Crystal record: Hf2PtTe6 (R-3)

Hf2PtTe6 was built from Hf2ZrSe6 (R-3; itself made from HfSe2 by substitution) by replacing Zr by Pt, then replacing Se by Te.

How was it computed?
VASP relaxed the cell in r2SCAN+D3(BJ), with PBE PAW potentials (Te, Hf_pv, Pt), a 450 eV cutoff, Gaussian smearing of 0.1 eV. That geometry also served for the hybrid HSE06+D3(BJ) (VASP) and TASK (VASP). A copy was also relaxed with rev-vdW-DF2 (VASP).

Computing times, on virtual CPUs of a shared AMD EPYC server
Method | k-points | One run
r2SCAN+D3(BJ) (VASP) | 6×6×6 | 4.9 min on 2 CPUs
rev-vdW-DF2 (VASP) | 6×6×6 | 2.2 min on 2 CPUs
SCAN (VASP) | 6×6×6 | 14 min on 2 CPUs
TASK (VASP) | 6×6×6 | 3.6 min on 2 CPUs
HSE06+D3(BJ) (VASP) | 3×3×3 | 5.9 min on 8 CPUs
One run is the wall time to compute the 9-atom cell from scratch, at fixed geometry with those k-points, plus any analysis of its bands, orbitals and charges, which differs between methods.

Spin-orbit coupling is left out of the properties listed below, though the crystal holds Pt and Te. TASK is a meta-GGA for band gaps, whose exchange depends strongly on the kinetic energy density, with LDA correlation. The density of states is a broadened average over interpolated bands, and can be 20% or more from the value at the Fermi level itself.

Where are the atoms?
data_Hf2PtTe6
_symmetry_space_group_name_H-M 'R-3'
_symmetry_Int_Tables_number 148
_cell_length_a 6.785
_cell_length_b 6.785
_cell_length_c 20.322
_cell_angle_alpha 90
_cell_angle_beta 90
_cell_angle_gamma 120
loop_
_atom_site_label
_atom_site_fract_x
_atom_site_fract_y
_atom_site_fract_z
Te1 0.3499 0.0146 0.25
Pt1 0 0 0
Hf1 0 0 0.3327

What does the calculation predict?
Property | Method and value
Band gap (eV) | r2SCAN+D3(BJ) gives 0.09, HSE06+D3(BJ) gives 0.28, rev-vdW-DF2 gives 0.00, TASK gives 0.35
Formation energy (eV/atom) | r2SCAN+D3(BJ) gives −0.710, rev-vdW-DF2 gives −0.579
Volume per atom (Å³) | r2SCAN+D3(BJ) gives 30.01, rev-vdW-DF2 gives 29.47
Bulk modulus (GPa) | r2SCAN+D3(BJ) gives 26, rev-vdW-DF2 gives 25
Density of states at E_F (states/eV per atom) | rev-vdW-DF2 gives 0.39
Shear modulus (GPa) | r2SCAN+D3(BJ) gives 14, rev-vdW-DF2 gives 12